Relaxed structures: Sb2Te3

One point defect at a time was put into Sb2Te3: Sb vacancy; Te-on-Sb antisite; Li interstitial. The perfect cell has 35 atoms. Its lattice was held, and the atoms relaxed.

Sb2Te3 (R-3m), relaxed in PBE+D3(BJ) (GPAW):
{"group": "R-3m", "cell": {"a": 4.265, "c": 29.739}, "sites": [["Sb", "6c", 0, 0, 0.3988], ["Te", "3a", 0, 0, 0], ["Te", "6c", 0, 0, 0.2107]]}

A neutral Sb vacancy in Sb2Te3 (R-3m), 35-atom cell, relaxed in PBE+D3(BJ) (GPAW):
{"group": "R3", "cell": {"a": 11.284, "c": 29.739}, "sites": [["Sb", "3a", 0, 0, 0.1724], ["Sb", "9b", 0.0454, 0.2392, 0.8377], ["Sb", "9b", 0.0489, 0.2446, 0.6388], ["Sb", "9b", 0.133, 0.7013, 0.1749], ["Sb", "9b", 0.1433, 0.7215, 0.9713], ["Te", "3a", 0, 0, 0.3598], ["Te", "3a", 0, 0, 0.5706], ["Te", "3a", 0, 0, 0.7809], ["Te", "9b", 0.0439, 0.2353, 0.4478], ["Te", "9b", 0.0456, 0.2314, 0.0259], ["Te", "9b", 0.0476, 0.2384, 0.2375], ["Te", "9b", 0.1387, 0.7114, 0.3615], ["Te", "9b", 0.144, 0.7141, 0.7815], ["Te", "9b", 0.1492, 0.7138, 0.5719]]}

A neutral Te-on-Sb antisite in Sb2Te3 (R-3m), 35-atom cell, relaxed in PBE+D3(BJ) (GPAW):
{"group": "R3", "cell": {"a": 11.284, "c": 29.739}, "sites": [["Sb", "3a", 0, 0, 0.1738], ["Sb", "9b", 0.0465, 0.236, 0.6375], ["Sb", "9b", 0.048, 0.2382, 0.8384], ["Sb", "9b", 0.1404, 0.7122, 0.1724], ["Sb", "9b", 0.1437, 0.7144, 0.9699], ["Te", "3a", 0, 0, 0.3604], ["Te", "3a", 0, 0, 0.5715], ["Te", "3a", 0, 0, 0.781], ["Te", "3a", 0, 0, 0.9703], ["Te", "9b", 0.0451, 0.2395, 0.4476], ["Te", "9b", 0.048, 0.2427, 0.0283], ["Te", "9b", 0.0489, 0.24, 0.2378], ["Te", "9b", 0.1413, 0.7142, 0.3615], ["Te", "9b", 0.1425, 0.715, 0.5717], ["Te", "9b", 0.143, 0.714, 0.7826]]}

A neutral Li interstitial in Sb2Te3 (R-3m), 35-atom cell, relaxed in PBE+D3(BJ) (GPAW):
{"group": "R-3", "cell": {"a": 11.284, "c": 29.739}, "sites": [["Li", "3b", 0, 0, 0.5], ["Sb", "6c", 0, 0, 0.3933], ["Sb", "18f", 0.043, 0.2352, 0.2682], ["Sb", "18f", 0.0507, 0.2368, 0.0657], ["Te", "3a", 0, 0, 0], ["Te", "6c", 0, 0, 0.2105], ["Te", "18f", 0.0466, 0.2404, 0.667], ["Te", "18f", 0.0489, 0.2412, 0.454], ["Te", "18f", 0.0493, 0.2385, 0.8769]]}
